CuAuSn (I4mm)

This crystal was built from AgAuSn (I4mm) by replacing Ag by Cu.

Method
We optimised the atoms and lattice with plane-wave PBEsol, keeping the symmetry. For comparison we relaxed it with the hybrid HSE06.

Computing times, on virtual CPUs of a shared AMD EPYC server
Method | k-points | One run
PBEsol | 10×10×10 | 21 s on 1 CPU
r2SCAN | 10×10×10 | 36 s on 1 CPU
HSE06 | 8×8×8 | 71 s on 2 CPUs
HISS | 8×8×8 | 70 s on 2 CPUs
One run is the wall time to compute the 3-atom cell from scratch, at fixed geometry with those k-points, plus any analysis of its bands, orbitals and charges, which differs between methods.

The plasma energy is the unscreened one, from the bands' slopes on the Fermi surface, which was sampled on a fine grid of its own, and not on the k-mesh. It is not the plasmon's energy, which is shifted by transitions between bands. Among metals that have been measured, Drude fits to optical data mostly come within 10% of such values for simple and noble metals. They are up to about 40% lower for transition metals and their compounds, and lower still for strongly correlated ones. The mean over directions is a root mean square. Spin-orbit coupling can matter with Au: in tests on metals with 5d elements, it lowered the plasma energy by 5% typically and 17% at most. The resistivity is only the part that phonons cause in a perfect, ordered crystal, by the Boltzmann equation with harmonic phonons and no thermal expansion. In tests, half of 74 compounds measured 1.1 to 2 times r2SCAN's value, or 1.2 to 2.1 times PBEsol's, in part from their defects. A quarter measured more, carbides often several times as much, and a few about a third less than was computed. Spin-orbit coupling is left out, and can matter with Au: in tests with Ta, W, Re, Ir and Pt, leaving it out put the resistivity 4 to 36% low. The mean over directions is the inverse of the mean conductivity, and is near a polycrystal's value. HSE06 tends to make a metal's bands too wide and its moments too large, so a GGA is often nearer to measurement.

Structure
data_CuAuSn
_symmetry_space_group_name_H-M 'I4mm'
_symmetry_Int_Tables_number 107
_cell_length_a 3.593
_cell_length_b 3.593
_cell_length_c 8.088
_cell_angle_alpha 90
_cell_angle_beta 90
_cell_angle_gamma 90
loop_
_atom_site_label
_atom_site_fract_x
_atom_site_fract_y
_atom_site_fract_z
Cu1 0 0 0.0012
Sn1 0 0 0.3288
Au1 0 0 0.6628

Properties
Property | PBEsol | HSE06
Formation energy (eV/atom) | −0.034 | −0.034
Volume per atom (Å³) | 17.41 | 18.10
Resistivity from phonons at 300 K (mean over directions), in μΩ cm | 13.1 | n/a
Drude plasma energy (mean over directions), in eV | 7.39 | n/a

It has no band gap in PBEsol. It has none in HSE06 or HISS either.

Stability
At 0 K, PBEsol finds no imaginary vibration in a supercell of 192 atoms.